Relaxed structures: CdSe

Films of CdSe with (10-10) faces were cut to different thicknesses. Each has the bulk's composition, and bare surfaces. The in-plane lattice was held at the bulk's, and all atoms relaxed.

The (10-10) surface of CdSe (P63mc), 7.5 Å film, relaxed in PBEsol (VASP):
8
Lattice="4.308 0 0 0 7.0308 0 0 0 17.9745" pbc="T T F"
Se 2.154 6.16 6.214
Cd 2.154 3.825 7.193
Cd 0 6.844 7.533
Se 0 2.517 7.865
Se 0 6.032 10.109
Cd 0 3.329 10.442
Cd 2.154 0.31 10.782
Se 2.154 2.645 11.76

The (10-10) surface of CdSe (P63mc), 11.2 Å film, relaxed in PBEsol (VASP):
12
Lattice="4.308 0 0 0 7.0308 0 0 0 21.7054" pbc="T T F"
Se 2.154 6.223 6.233
Cd 2.154 3.874 7.161
Cd 0 6.883 7.569
Se 0 2.555 7.815
Se 0 6.068 10.125
Cd 0 3.418 10.34
Cd 2.154 6.933 11.365
Se 2.154 2.553 11.58
Se 2.154 6.07 13.89
Cd 2.154 3.367 14.137
Cd 0 0.358 14.544
Se 0 2.708 15.472
